Monoclinic CsNaZn2AsP from first principles

This crystal was modelled from CsNaMg2P2 (P4mm) by replacing Mg by Zn, then making a 2 + 2 superlattice of P and As (100) planes (on the ordered crystal's own axes).

The geometry is from HSE06 (VASP, 450 eV cutoff) under symmetry constraints. Values from r2SCAN (VASP) and the machine-learned potential PET-OMat-S follow a separate relaxation.

Computing times, on virtual CPUs of a shared Intel Xeon server
Method | k-points | One run
HSE06 (VASP) | 4×2×2 | 5.8 min on 12 CPUs
r2SCAN (VASP) | 6×3×3 | 3.5 min on 4 CPUs
mTASK (VASP) | 6×3×3 | 28 min on 2 CPUs
r2SCAN0 (VASP) | 3×2×2 | 3 min on 8 CPUs
PET-OMat-S | n/a | under 1 s on 1 CPU
One run is the wall time to compute the 12-atom cell from scratch, at fixed geometry with those k-points, plus any analysis of its bands, orbitals and charges, which differs between methods. Semilocal runs correct the energies, forces and stresses of HSE06 (VASP) for a coarse k-mesh, and a single run's time leaves them out.

The formation energy's elemental references include orthorhombic P. The HSE06 k-mesh is coarse, which can put its gap about 0.05 eV off.

The crystal is monoclinic (Pm). Its primitive cell in fractional coordinates:
a, b, c = 4.189, 8.377, 8.786 Å; α, β, γ = 89.87°, 90°, 90°
Na 0.5 0.7453 0.3629
Na 0.5 0.2556 0.3643
Zn 0 0.7457 0.6149
Zn 0 0.2539 0.6166
Zn 0.5 0.0029 0.615
Zn 0.5 0.4974 0.6167
As 0 0.0003 0.4316
As 0.5 0.7499 0.7796
P 0 0.5002 0.4444
P 0.5 0.2497 0.7677
Cs 0 0.0059 0.9881
Cs 0 0.493 0.9911

At 0 K, PET-OMat-S finds no imaginary vibration in a supercell of 24 atoms.

Property | Method and value
Band gap (eV) | HSE06 gives 0.95, r2SCAN gives 0.70
Formation energy (eV/atom) | HSE06 gives −0.463, r2SCAN gives −0.502, PET-OMat-S gives −0.394
Volume per atom (Å³) | HSE06 gives 25.69, r2SCAN gives 25.33, PET-OMat-S gives 26.17
Bulk modulus (GPa) | PET-OMat-S gives 23

In HSE06 the gap is indirect; the valence edge is mainly As p and P p. r2SCAN0 typically makes a semiconductor's gap 0.7 eV too wide. The hybrid r2SCAN0 in the program VASP disagrees on the band gap, giving 1.75 eV. PBEsol in the program VASP disagrees on the band gap, giving 0.32 eV.